Relaxed structures: CuMoO4

In CuMoO4, one O atom in 16 (next to 2 Cu and 1 Mo) was replaced by C or Ge. All runs used one cell of 24 atoms, in which the atoms and the lattice relaxed.

C substituting for O (next to 2 Cu and 1 Mo) in CuMoO4 (P-1), 1 in 16, spin-polarized, not the ground state, relaxed in PBEsol:
24
Lattice="-4.4746 4.8637 0.102 4.8972 4.8624 0.0217 3.8284 -0.1425 -5.8327" pbc="T T T"
O 2.803 4.979 -5.225
O 7.494 5.004 -5.218
O 5.378 1.951 -5.111
O 5.567 6.77 -5.03
Mo 6.732 3.418 -4.916
Mo 1.908 3.51 -4.735
O 3.122 2.72 -3.708
Cu -0.282 5.967 -3.722
Cu 4.448 5.955 -3.735
O 3.349 7.524 -3.658
O 0.742 4.287 -3.55
C 5.391 4.364 -3.592
Cu 4.513 3.616 -2.111
O -1.225 5.282 -2.105
O 3.504 5.289 -2.141
O 0.937 2.054 -2.005
O 1.168 6.945 -2.007
Cu -0.184 3.626 -1.911
Mo 2.317 6.105 -0.954
Mo -2.39 6.046 -0.89
O -1.075 7.621 -0.656
O -1.354 2.768 -0.622
O 1.439 4.62 -0.49
O -3.291 4.584 -0.415

C substituting for O (next to 2 Cu and 1 Mo) in CuMoO4 (P-1), 1 in 16, spin-polarized, not the ground state, relaxed in r2SCAN (doubtful):
24
Lattice="-4.5332 4.8566 0.0346 4.9972 4.8873 0.0582 3.8281 -0.1081 -5.8166" pbc="T T T"
O 2.797 4.973 -5.234
O 7.592 5.042 -5.206
O 5.438 1.966 -5.069
O 5.638 6.834 -5.019
Mo 6.844 3.487 -4.853
Mo 1.928 3.515 -4.746
O 3.101 2.692 -3.73
Cu -0.262 5.996 -3.721
Cu 4.52 5.994 -3.729
O 3.38 7.574 -3.667
O 0.74 4.315 -3.559
C 5.43 4.364 -3.599
Cu 4.588 3.658 -2.051
O -1.244 5.3 -2.143
O 3.546 5.337 -2.126
O 0.937 2.077 -1.991
Cu -0.226 3.635 -1.97
O 1.194 6.975 -2.019
Mo 2.339 6.134 -0.969
Mo -2.452 6.075 -0.941
O -1.381 2.785 -0.67
O -1.111 7.626 -0.691
O -3.32 4.611 -0.479
O 1.49 4.663 -0.501

Ge substituting for O (next to 2 Cu and 1 Mo) in CuMoO4 (P-1), 1 in 16, spin-polarized, not the ground state, relaxed in PBEsol:
24
Lattice="-4.9606 5.6071 0.795 4.5371 4.7923 -0.1729 4.4124 -0.7673 -6.1357" pbc="T T T"
Mo 6.927 2.601 -5.697
O 7.502 4.588 -5.357
O 2.858 5.015 -5.093
O 5.585 6.326 -4.89
Mo 2.042 3.336 -4.621
O 0.804 6.795 -4.611
Ge 6.075 4.715 -4.007
O 3.507 2.742 -3.816
Cu 3.911 6.045 -3.672
O 3.05 7.926 -3.521
O 1.056 3.944 -3.334
Cu -0.536 6.39 -3.27
Cu 4.764 3.285 -2.408
O 2.941 5.527 -2.092
O 0.731 1.785 -1.815
O -2.068 5.997 -1.848
Cu -0.11 3.634 -1.678
O 0.563 6.913 -1.677
Mo 2.016 6.312 -0.846
O -1.598 3.074 -0.334
O 1.117 4.519 -0.318
Mo -2.878 6.563 -0.245
O -1.634 8.266 -0.232
O -3.718 4.892 0.013
